Relaxed structures: Nb3Pb

In Nb3Pb, one Pb atom in 8 was replaced by Ga, Ag or Bi. All runs used one cell of 32 atoms, in which the atoms and the lattice relaxed.

Ga substituting for Pb in Nb3Pb (Pm-3n), 1 in 8, relaxed in PBE (VASP):
{"group": "Im-3", "cell": {"a": 10.693}, "sites": [["Ga", "2a", 0, 0, 0], ["Nb", "24g", 0, 0.2405, 0.1223], ["Nb", "24g", 0, 0.2506, 0.3755], ["Pb", "6b", 0, 0, 0.5], ["Pb", "8c", 0.25, 0.25, 0.25]]}

Ag substituting for Pb in Nb3Pb (Pm-3n), 1 in 8, relaxed in PBE (VASP):
{"group": "Im-3", "cell": {"a": 10.703}, "sites": [["Ag", "2a", 0, 0, 0], ["Nb", "24g", 0, 0.2471, 0.1228], ["Nb", "24g", 0, 0.2489, 0.3736], ["Pb", "6b", 0, 0, 0.5], ["Pb", "8c", 0.25, 0.25, 0.25]]}

Bi substituting for Pb in Nb3Pb (Pm-3n), 1 in 8, relaxed in PBE (VASP):
{"group": "Im-3", "cell": {"a": 10.736}, "sites": [["Bi", "2a", 0, 0, 0], ["Nb", "24g", 0, 0.2502, 0.125], ["Nb", "24g", 0, 0.2502, 0.3755], ["Pb", "6b", 0, 0, 0.5], ["Pb", "8c", 0.25, 0.25, 0.25]]}

Bi substituting for Pb in Nb3Pb (Pm-3n), 1 in 8, relaxed in r2SCAN (VASP):
{"group": "Im-3", "cell": {"a": 10.746}, "sites": [["Bi", "2a", 0, 0, 0], ["Nb", "24g", 0, 0.2502, 0.3754], ["Nb", "24g", 0, 0.2504, 0.1252], ["Pb", "6b", 0, 0, 0.5], ["Pb", "8c", 0.25, 0.25, 0.25]]}
